Relaxed structures: Cu2CdGeS4

The amount of Br in Cu2CdGeS4 was varied, by putting it in place of one S atom (site 2 of 3) in cells of 32 and 16 atoms. In each cell the atoms and the lattice relaxed.

Cu2CdGeS4 (Pmn21), relaxed in PBEsol (Quantum ESPRESSO):
{"group": "Pmn2_1", "cell": {"a": 7.637, "b": 6.488, "c": 6.246}, "sites": [["Cd", "2a", 0, 0.1563, 0.0063], ["Cu", "4b", 0.249, 0.3287, 0.5052], ["Ge", "2a", 0, 0.8233, 0.5095], ["S", "2a", 0, 0.1595, 0.6023], ["S", "2a", 0, 0.7935, 0.1492], ["S", "4b", 0.2324, 0.6533, 0.6436]]}

Cu2CdGeS4 (Pmn21), relaxed in r2SCAN+rVV10 (VASP):
{"group": "Pmn2_1", "cell": {"a": 7.677, "b": 6.512, "c": 6.276}, "sites": [["Cd", "2a", 0, 0.1576, 0.0068], ["Cu", "4b", 0.2485, 0.3273, 0.5049], ["Ge", "2a", 0, 0.822, 0.5091], ["S", "2a", 0, 0.1555, 0.6022], ["S", "2a", 0, 0.7942, 0.1519], ["S", "4b", 0.2308, 0.6542, 0.6426]]}

Br substituting for S (site 2 of 3) in Cu2CdGeS4 (Pmn21), 6.25% Br, relaxed in PBEsol (Quantum ESPRESSO):
32
Lattice="0 6.494 6.3216 0 -6.5431 6.373 7.6476 -0.0245 6.3473" pbc="T T T"
Ge 0 -1.163 3.244
S 1.778 -2.235 4.147
Cu 1.943 -2.094 6.41
Cd 0.079 1.001 6.411
Cu 1.869 4.297 6.378
Ge 3.824 1.136 6.516
S 2.004 -4.256 7.159
S 3.824 -1.105 7.152
S 0.006 -1.347 7.33
S 2.008 2.276 7.4
S 5.64 2.276 7.4
Cd 3.824 5.147 9.311
Cu 1.641 -4.302 9.368
Cu 6.007 -4.302 9.368
Ge 0 -1.187 9.592
Cd 3.824 -1.103 9.658
Cu 1.883 2.133 9.657
Cu 5.764 2.133 9.657
Br 3.824 -5.294 10.113
S 0.003 0.982 10.222
S 7.645 0.982 10.222
S 1.74 -2.331 10.469
S 5.908 -2.331 10.469
S 3.824 1.287 10.494
S 5.869 4.259 10.469
Cu 5.704 4.4 12.732
Cd 7.568 -5.542 12.784
Cu 5.779 -2.246 12.751
Ge 3.824 1.109 12.753
S 3.824 -1.124 13.206
S 5.643 2.238 13.481
S 7.642 5.147 13.651

Br substituting for S (site 2 of 3) in Cu2CdGeS4 (Pmn21), 6.25% Br, relaxed in r2SCAN+rVV10 (VASP):
32
Lattice="0 6.5105 6.3669 0 -6.5615 6.4205 7.6836 -0.0255 6.3937" pbc="T T T"
Ge 0 -1.173 3.273
S 0.001 0.986 3.908
S 1.779 -2.227 4.177
Cu 1.868 4.301 6.42
Cu 1.964 -2.08 6.458
Cd 0.087 1.011 6.462
Ge 3.842 1.16 6.559
S 2.026 -4.273 7.197
S 3.842 -1.066 7.213
S 0.006 -1.345 7.414
S 2.033 2.274 7.467
S 5.651 2.274 7.467
Cu 1.638 -4.327 9.415
Cu 6.046 -4.327 9.415
Cd 3.842 5.138 9.359
Ge 0 -1.198 9.667
Cd 3.842 -1.122 9.737
Cu 1.889 2.133 9.737
Cu 5.795 2.133 9.737
Br 3.842 -5.325 10.155
S -0.001 0.96 10.301
S 1.733 -2.342 10.54
S 5.951 -2.342 10.54
S 5.905 4.284 10.544
S 3.842 1.283 10.589
Cu 5.816 -2.261 12.841
Ge 3.842 1.116 12.838
Cu 5.72 4.43 12.825
Cd 7.597 -5.551 12.882
S 3.842 -1.105 13.291
S 5.657 2.237 13.564
S 7.677 5.165 13.781

Br substituting for S (site 2 of 3) in Cu2CdGeS4 (Pmn21), 6.25% Br, relaxed in PBE (CP2K):
32
Lattice="0 6.6527 6.4556 0 -6.6975 6.5025 7.8177 -0.0224 6.479" pbc="T T T"
Ge 0.008 -1.187 3.308
S 1.815 -2.29 4.228
Cd 0.076 1.038 6.549
Cu 1.904 4.402 6.502
Cu 1.997 -2.156 6.561
Ge 3.909 1.174 6.656
S 2.056 -4.365 7.311
S 3.909 -1.126 7.296
S 0.008 -1.364 7.48
S 2.049 2.336 7.548
S 5.769 2.336 7.548
Cd 3.909 5.282 9.519
Cu 1.659 -4.39 9.566
Cu 6.159 -4.39 9.566
Cd 3.909 -1.129 9.848
Cu 1.925 2.187 9.855
Cu 5.893 2.187 9.855
Br 3.909 -5.429 10.324
S 0.004 1.001 10.433
S 7.814 1.001 10.433
S 1.769 -2.373 10.672
S 6.048 -2.373 10.672
S 3.909 1.31 10.716
S 6.003 4.363 10.684
Cu 5.914 -2.295 13.005
Ge 3.909 1.134 13.018
Cu 5.821 4.497 13.016
Cd 7.741 -5.66 13.052
S 3.909 -1.144 13.489
S 5.761 2.287 13.766
S 7.81 5.288 13.936
Ge 7.81 -1.232 16.266

Br substituting for S (site 2 of 3) in Cu2CdGeS4 (Pmn21), 12.5% Br, spin-polarized, relaxed in PBEsol (Quantum ESPRESSO):
16
Lattice="0 0.0658 -6.4225 0 -6.6061 0.0692 -7.672 0 0" pbc="T T T"
Cu -5.771 -2.1 -6.339
Cu -1.901 -2.1 -6.339
Cd 0 -5.517 -6.244
Ge -3.836 -5.372 -6.169
S -3.836 -1.082 -5.74
S -5.71 -4.181 -5.43
S -1.962 -4.181 -5.43
S 0 -1.262 -5.407
Cd -3.836 -1.324 -3.275
Cu -6.131 -4.247 -3.24
Cu -1.542 -4.247 -3.24
Ge 0 -1.138 -3.136
Br -3.836 -5.283 -2.498
S 0 -5.595 -2.367
S -5.924 -2.253 -2.202
S -1.748 -2.253 -2.202

Br substituting for S (site 2 of 3) in Cu2CdGeS4 (Pmn21), 12.5% Br, spin-polarized, relaxed in r2SCAN+rVV10 (VASP):
16
Lattice="0 0.0694 -6.4898 0 -6.5999 0.0737 -7.6992 0 0" pbc="T T T"
Cu -5.797 -2.093 -6.405
Cu -1.902 -2.093 -6.405
Cd 0 -5.5 -6.318
Ge -3.85 -5.36 -6.236
S -3.85 -1.043 -5.796
S -5.705 -4.191 -5.482
S -1.994 -4.191 -5.482
S 0 -1.25 -5.418
Cu -6.122 -4.255 -3.269
Cu -1.577 -4.255 -3.269
Cd -3.85 -1.333 -3.317
Ge 0 -1.133 -3.159
Br -3.85 -5.286 -2.556
S 0 -5.59 -2.393
S -5.955 -2.236 -2.224
S -1.744 -2.236 -2.224

Br substituting for S (site 2 of 3) in Cu2CdGeS4 (Pmn21), 12.5% Br, spin-polarized, relaxed in PBE (CP2K):
16
Lattice="0 0.0713 -6.5487 0 -6.7694 0.0746 -7.8704 0 0" pbc="T T T"
Cd 0 -5.627 -6.373
Cu -5.931 -2.154 -6.43
Cu -1.939 -2.154 -6.43
Ge -3.935 -5.526 -6.275
S -3.935 -1.143 -5.841
S -5.858 -4.289 -5.548
S -2.012 -4.289 -5.548
S 0 -1.265 -5.515
Cu -6.307 -4.332 -3.326
Cu -1.563 -4.332 -3.326
Cd -3.935 -1.36 -3.325
Ge 0 -1.152 -3.198
Br -3.935 -5.436 -2.524
S 0 -5.723 -2.427
S -6.091 -2.299 -2.252
S -1.779 -2.299 -2.252
